MgZn4Te5 (I-4m2)

MgZn4Te5 was derived from MgZn4O5 (I-4m2; itself made from ZnO by substitution) by replacing O by Te.

r2SCAN: meta-GGA DFT (our DFT code), gave the structure
HSE06: hybrid DFT (VASP), at the r2SCAN geometry

Computing times, on virtual CPUs of a shared AMD EPYC server
Method | k-points | One run
r2SCAN (our DFT code) | 6×6×6 | 78 s on 1 CPU
r2SCAN+rVV10 (our DFT code) | 6×6×6 | 71 s on 1 CPU
MS-PBEl (VASP) | 6×6×6 | not given
HSE06 (VASP) | 3×3×3 | not given
N12-SX (VASP) | 3×3×3 | not given
One run is the wall time to compute the 10-atom cell from scratch, at fixed geometry with those k-points, plus any analysis of its bands, orbitals and charges, which differs between methods.

Spin-orbit coupling is left out of the properties listed below, though the crystal holds Te. For the thermal conductivity, force constants were fitted to randomly displaced supercells, with k-meshes of their own, for the phonons' Boltzmann equation with three-phonon, four-phonon and isotope scattering. The crystal is perfect, ordered and at its 0 K volume, and conduction and scattering by electrons are left out. With r2SCAN or PBEsol, half of about 90 measured crystals came within a fifth and nine in ten within a factor of 2, not counting the softest and most anharmonic, for which no value is given. A random alloy can conduct several times less than an ordered one, and tens of times less if its masses differ widely. A learned potential lacks long-range dipole forces, and is typically 10 to 25% from DFT.

{"space_group": "I-4m2 (No. 119)", "abc_angstrom": [4.365, 4.365, 31.043], "angles": [90, 90, 90], "sites": [["Te", "4f", 0, 0.5, 0.1526], ["Te", "4f", 0.5, 0, 0.0551], ["Te", "2d", 0.5, 0, 0.25], ["Mg", "2b", 0, 0, 0.5], ["Zn", "4e", 0, 0, 0.2987], ["Zn", "4e", 0, 0, 0.1039]]}

Band gap (eV): r2SCAN gives 1.92, HSE06 gives 2.34
Formation energy (eV/atom): r2SCAN gives −0.654
Volume per atom (Å³): r2SCAN gives 29.57
Mean lattice thermal conductivity at 300 K (W/(m K)): r2SCAN gives 12.7

In r2SCAN the gap is direct; the valence edge is mainly Te p; the conduction edge is mainly Zn s and Te s. The machine-learned potential PET-MAD-S 1.6 disagrees on the mean lattice thermal conductivity at 300 K, giving 18.1 W/(m K). Local-orbital PBEsol in the program CP2K disagrees on the band gap, giving 1.19 eV.

At 0 K, r2SCAN finds no imaginary vibration at the zone centre, though PBEsol in the program VASP finds a vibration that is very soft or unstable.